Relaxed structures: YIn3

In YIn3, every Y atom was replaced by Sc or La. Each began in the structure of YIn3, and the atoms and the lattice relaxed within its symmetry.

YIn3 (Pm-3m), relaxed in vdW-DF-C09 (SIESTA):
{"group": "Pm-3m", "cell": {"a": 4.582}, "sites": [["In", "3c", 0, 0.5, 0.5], ["Y", "1a", 0, 0, 0]]}

LaIn3 (Pm-3m), relaxed in vdW-DF-C09 (SIESTA):
{"group": "Pm-3m", "cell": {"a": 4.724}, "sites": [["In", "3c", 0, 0.5, 0.5], ["La", "1a", 0, 0, 0]]}

ScIn3 (Pm-3m), held on the lattice of YIn3, relaxed in r2SCAN (our DFT code):
{"group": "Pm-3m", "cell": {"a": 4.616}, "sites": [["In", "3c", 0, 0.5, 0.5], ["Sc", "1a", 0, 0, 0]]}

ScIn3 (Pm-3m), held on the lattice of YIn3, relaxed in vdW-DF-C09 (SIESTA):
{"group": "Pm-3m", "cell": {"a": 4.581}, "sites": [["In", "3c", 0, 0.5, 0.5], ["Sc", "1a", 0, 0, 0]]}
